Tetragonal PbCuTe2 from first principles

This crystal was modelled from SnCuSe2 (P4/mmm; itself made from AgSnS2 by substitution) by replacing Sn by Pb, then replacing Se by Te.

How was it computed?
We optimised the atoms and lattice with plane-wave r2SCAN in our DFT code, keeping the symmetry. For comparison we relaxed it with PBEsol (GPAW) and the machine-learned potential MACE-MPA-0.

Computing times, on virtual CPUs of a shared Intel Xeon (Granite Rapids) server
Method | k-points | One run
r2SCAN (our DFT code) | 9×9×6 | 93 s on 1 CPU
r2SCAN (VASP) | 9×9×6 | not given
PBEsol (GPAW) | 9×9×6 | not given
r2SCAN+D3(BJ) (VASP) | 9×9×6 | not given
MACE-MPA-0 | n/a | under 1 s on 1 CPU
One run is the wall time to compute the 4-atom cell from scratch, at fixed geometry with those k-points, plus any analysis of its bands, orbitals and charges, which differs between methods.

A machine-learned potential finds that this structure, once disturbed, distorts and gains at least 180 meV per atom. The density of states is a broadened average over interpolated bands, and can be 20% or more from the value at the Fermi level itself.

Where are the atoms?
data_PbCuTe2
_symmetry_space_group_name_H-M 'P4/mmm'
_symmetry_Int_Tables_number 123
_cell_length_a 4.347
_cell_length_b 4.347
_cell_length_c 5.956
_cell_angle_alpha 90
_cell_angle_beta 90
_cell_angle_gamma 90
loop_
_atom_site_label
_atom_site_fract_x
_atom_site_fract_y
_atom_site_fract_z
Cu1 0 0 0
Te1 0 0 0.5
Te2 0.5 0.5 0
Pb1 0.5 0.5 0.5

What is known of its stability?
At 0 K, local-orbital LDA in the program SIESTA finds it unstable, with imaginary vibration at the zone centre (down to 59i cm⁻¹).

What does the calculation predict?
Formation energy (eV/atom): r2SCAN gives 0.016, PBEsol gives 0.085, MACE-MPA-0 gives 0.030
Volume per atom (Å³): r2SCAN gives 28.14, PBEsol gives 26.78, MACE-MPA-0 gives 28.95
Bulk modulus (GPa): MACE-MPA-0 gives 44
Density of states at E_F (states/eV per atom): r2SCAN gives 0.63, PBEsol gives 0.62

It has no band gap in r2SCAN, and the states at the Fermi level are mainly Te p and Cu d.